Relaxed structures: Hf2TiZr6Ag3

Biaxial strain was applied to Hf2TiZr6Ag3 in the (001) plane. Positive strain is tensile. Indices refer to the conventional cell of the ordered crystal (Cmmm). On the tetragonal axes of the simpler crystal in which Ti and Hf aren't told apart, (001) is of the type {001}. The atoms and the rest of the lattice relaxed, so that the only stress is the imposed one.

Hf2TiZr6Ag3 (Cmmm), -1.5% biaxial strain in the (001) plane, relaxed in r2SCAN:
{"group": "Cmmm", "cell": {"a": 4.387, "b": 13.181, "c": 8.591}, "sites": [["Ag", "2d", 0, 0, 0.5], ["Ag", "4j", 0, 0.3333, 0.5], ["Hf", "4i", 0, 0.3361, 0], ["Ti", "2a", 0, 0, 0], ["Zr", "4l", 0, 0.5, 0.2528], ["Zr", "8n", 0, 0.1655, 0.2542]]}

Hf2TiZr6Ag3 (Cmmm), -1.5% biaxial strain in the (001) plane, relaxed in PBEsol:
{"group": "Cmmm", "cell": {"a": 4.331, "b": 13.013, "c": 8.507}, "sites": [["Ag", "2d", 0, 0, 0.5], ["Ag", "4j", 0, 0.3333, 0.5], ["Hf", "4i", 0, 0.3361, 0], ["Ti", "2a", 0, 0, 0], ["Zr", "4l", 0, 0.5, 0.2526], ["Zr", "8n", 0, 0.1655, 0.2541]]}

Hf2TiZr6Ag3 (Cmmm), -1.5% biaxial strain in the (001) plane, relaxed in HSE06:
{"group": "Cmmm", "cell": {"a": 4.399, "b": 13.226, "c": 8.592}, "sites": [["Ag", "2d", 0, 0, 0.5], ["Ag", "4j", 0, 0.3333, 0.5], ["Hf", "4i", 0, 0.3363, 0], ["Ti", "2a", 0, 0, 0], ["Zr", "4l", 0, 0.5, 0.2518], ["Zr", "8n", 0, 0.1653, 0.2536]]}

Hf2TiZr6Ag3 (Cmmm), +1.5% biaxial strain in the (001) plane, relaxed in r2SCAN:
{"group": "Cmmm", "cell": {"a": 4.521, "b": 13.583, "c": 8.275}, "sites": [["Ag", "2d", 0, 0, 0.5], ["Ag", "4j", 0, 0.3331, 0.5], ["Hf", "4i", 0, 0.3355, 0], ["Ti", "2a", 0, 0, 0], ["Zr", "4l", 0, 0.5, 0.2543], ["Zr", "8n", 0, 0.1653, 0.2557]]}

Hf2TiZr6Ag3 (Cmmm), +1.5% biaxial strain in the (001) plane, relaxed in PBEsol:
{"group": "Cmmm", "cell": {"a": 4.463, "b": 13.409, "c": 8.184}, "sites": [["Ag", "2d", 0, 0, 0.5], ["Ag", "4j", 0, 0.333, 0.5], ["Hf", "4i", 0, 0.3355, 0], ["Ti", "2a", 0, 0, 0], ["Zr", "4l", 0, 0.5, 0.2539], ["Zr", "8n", 0, 0.1653, 0.2553]]}

Hf2TiZr6Ag3 (Cmmm), +1.5% biaxial strain in the (001) plane, relaxed in HSE06:
{"group": "Cmmm", "cell": {"a": 4.533, "b": 13.629, "c": 8.306}, "sites": [["Ag", "2d", 0, 0, 0.5], ["Ag", "4j", 0, 0.3332, 0.5], ["Hf", "4i", 0, 0.3356, 0], ["Ti", "2a", 0, 0, 0], ["Zr", "4l", 0, 0.5, 0.2535], ["Zr", "8n", 0, 0.1652, 0.2553]]}

Hf2TiZr6Ag3 (Cmmm), +3% biaxial strain in the (001) plane, relaxed in r2SCAN:
{"group": "Cmmm", "cell": {"a": 4.588, "b": 13.783, "c": 8.102}, "sites": [["Ag", "2d", 0, 0, 0.5], ["Ag", "4j", 0, 0.3329, 0.5], ["Hf", "4i", 0, 0.3354, 0], ["Ti", "2a", 0, 0, 0], ["Zr", "4l", 0, 0.5, 0.2546], ["Zr", "8n", 0, 0.1652, 0.2557]]}

Hf2TiZr6Ag3 (Cmmm), +3% biaxial strain in the (001) plane, relaxed in PBEsol:
{"group": "Cmmm", "cell": {"a": 4.529, "b": 13.608, "c": 8.006}, "sites": [["Ag", "2d", 0, 0, 0.5], ["Ag", "4j", 0, 0.3328, 0.5], ["Hf", "4i", 0, 0.3354, 0], ["Ti", "2a", 0, 0, 0], ["Zr", "4l", 0, 0.5, 0.2542], ["Zr", "8n", 0, 0.1651, 0.2553]]}

Hf2TiZr6Ag3 (Cmmm), +3% biaxial strain in the (001) plane, relaxed in HSE06:
{"group": "Cmmm", "cell": {"a": 4.6, "b": 13.83, "c": 8.156}, "sites": [["Ag", "2d", 0, 0, 0.5], ["Ag", "4j", 0, 0.3331, 0.5], ["Hf", "4i", 0, 0.3354, 0], ["Ti", "2a", 0, 0, 0], ["Zr", "4l", 0, 0.5, 0.2537], ["Zr", "8n", 0, 0.1651, 0.2555]]}

Hf2TiZr6Ag3 (Cmmm), +3% biaxial strain in the (001) plane, other dimensions held, relaxed in r2SCAN:
{"group": "Cmmm", "cell": {"a": 4.588, "b": 13.783, "c": 8.439}, "sites": [["Ag", "2d", 0, 0, 0.5], ["Ag", "4j", 0, 0.3332, 0.5], ["Hf", "4i", 0, 0.3353, 0], ["Ti", "2a", 0, 0, 0], ["Zr", "4l", 0, 0.5, 0.2534], ["Zr", "8n", 0, 0.1653, 0.255]]}

Hf2TiZr6Ag3 (Cmmm), +3% biaxial strain in the (001) plane, other dimensions held, relaxed in PBEsol:
{"group": "Cmmm", "cell": {"a": 4.529, "b": 13.608, "c": 8.351}, "sites": [["Ag", "2d", 0, 0, 0.5], ["Ag", "4j", 0, 0.3332, 0.5], ["Hf", "4i", 0, 0.3354, 0], ["Ti", "2a", 0, 0, 0], ["Zr", "4l", 0, 0.5, 0.2532], ["Zr", "8n", 0, 0.1653, 0.2547]]}

Hf2TiZr6Ag3 (Cmmm), +3% biaxial strain in the (001) plane, other dimensions held, relaxed in HSE06:
{"group": "Cmmm", "cell": {"a": 4.6, "b": 13.83, "c": 8.453}, "sites": [["Ag", "2d", 0, 0, 0.5], ["Ag", "4j", 0, 0.3333, 0.5], ["Hf", "4i", 0, 0.3353, 0], ["Ti", "2a", 0, 0, 0], ["Zr", "4l", 0, 0.5, 0.252], ["Zr", "8n", 0, 0.1651, 0.2539]]}
